Relaxed structures: HfAl3

The amount of Zr in HfAl3 was varied, by putting it in place of one Hf atom in cells of 32 and 16 atoms. In each cell the atoms and the lattice relaxed.

HfAl3 (I4/mmm), relaxed in rSCAN (VASP):
{"group": "I4/mmm", "cell": {"a": 3.973, "c": 17.064}, "sites": [["Al", "4c", 0, 0.5, 0], ["Al", "4d", 0, 0.5, 0.25], ["Al", "4e", 0, 0, 0.3753], ["Hf", "4e", 0, 0, 0.1194]]}

Zr substituting for Hf in HfAl3 (I4/mmm), 12.5% Zr, relaxed in PBE (VASP):
32
Lattice="0.0014 -7.9962 -0.0011 7.9962 -0.0014 0.0011 -1.9976 -1.9976 8.6217" pbc="T T T"
Hf 0.001 -7.996 2.063
Hf 3.999 -7.997 2.063
Al 1.997 -6 2.148
Al 6.001 -6.001 2.147
Hf 0.001 -3.998 2.063
Zr 3.998 -3.999 2.054
Al 1.996 -1.996 2.147
Al 6 -1.997 2.148
Al 2 -7.996 4.313
Al 6 -7.997 4.312
Al 0.001 -5.998 4.313
Al 4 -6.002 4.317
Al 1.996 -3.997 4.317
Al 6.003 -3.998 4.316
Al 0.001 -1.998 4.312
Al 3.999 -1.995 4.316
Al 0.002 -7.996 6.474
Al 4.001 -7.996 6.475
Al 0.001 -3.997 6.475
Al 4 -3.997 6.472
Hf 2.001 -5.997 6.565
Hf 6 -5.997 6.558
Hf 2 -1.998 6.558
Hf 5.999 -1.998 6.56
Al -1.997 -7.996 8.62
Al 2.002 -8.002 8.616
Al -0.004 -5.996 8.616
Al 4.007 -5.996 8.616
Al -1.998 -3.996 8.62
Al 2.001 -3.991 8.616
Al 0.001 -1.998 8.621
Al 4 -1.999 8.621

Zr substituting for Hf in HfAl3 (I4/mmm), 12.5% Zr, relaxed in rSCAN (VASP):
32
Lattice="0.0016 -7.9469 -0.0009 7.9469 -0.0016 0.0009 -1.9853 -1.9853 8.5547" pbc="T T T"
Al 0.001 -5.961 -0.002
Al 1.986 -0.001 -0.001
Hf 0.002 -7.947 2.043
Hf 3.975 -7.948 2.042
Hf 0.001 -3.974 2.042
Zr 3.974 -3.975 2.035
Al 1.984 -5.965 2.133
Al 5.965 -5.966 2.132
Al 1.983 -1.983 2.132
Al 5.965 -1.984 2.133
Al 1.987 -7.947 4.28
Al 5.964 -7.948 4.279
Al 0.001 -5.961 4.28
Al 3.975 -5.966 4.285
Al 1.982 -3.973 4.285
Al 5.968 -3.974 4.284
Al 0.001 -1.985 4.279
Al 3.974 -1.981 4.284
Al 0.002 -7.946 6.422
Al 3.977 -7.947 6.423
Al 0.001 -3.972 6.423
Al 3.976 -3.973 6.418
Hf 1.989 -5.96 6.518
Hf 5.963 -5.96 6.511
Hf 1.988 -1.986 6.511
Hf 5.962 -1.986 6.514
Al 1.989 -7.953 8.548
Al -0.005 -5.959 8.548
Al 3.983 -5.959 8.548
Al 1.989 -3.966 8.548
Al 5.961 -3.973 8.554
Al 3.976 -1.987 8.554

Zr substituting for Hf in HfAl3 (I4/mmm), 25% Zr, relaxed in PBE (VASP):
16
Lattice="-4.0039 4.0039 0 -4.0035 -4.0035 0 2.0018 2.0018 8.6139" pbc="T T T"
Zr 0 0 2.048
Hf -4.004 0 2.055
Al -2.002 -2.002 2.153
Al -2.002 2.002 2.152
Al -2.005 0 4.313
Al -4.004 1.999 4.313
Al 0 2.005 4.313
Al -1.999 4.004 4.313
Al -4.004 0 6.463
Al 0 0 6.459
Hf -2.002 -2.002 6.564
Hf -2.002 2.002 6.556
Al -2.002 0.005 8.608
Al -3.998 2.002 8.608
Al -0.005 2.002 8.608
Al -2.002 3.998 8.608

Zr substituting for Hf in HfAl3 (I4/mmm), 25% Zr, relaxed in rSCAN (VASP):
16
Lattice="-3.9806 3.9806 0 -3.9801 -3.9801 0 1.9901 1.9901 8.5485" pbc="T T T"
Hf -3.98 0 2.036
Zr 0 0 2.03
Al -1.99 -1.99 2.14
Al -1.99 1.99 2.138
Al -1.995 0 4.282
Al -3.98 1.986 4.282
Al 0 1.995 4.282
Al -1.986 3.98 4.282
Al -3.98 0 6.411
Al 0 0 6.406
Hf -1.99 -1.99 6.518
Hf -1.99 1.99 6.51
Al -1.99 0.006 8.542
Al -3.974 1.991 8.542
Al -0.006 1.99 8.542
Al -1.991 3.974 8.542
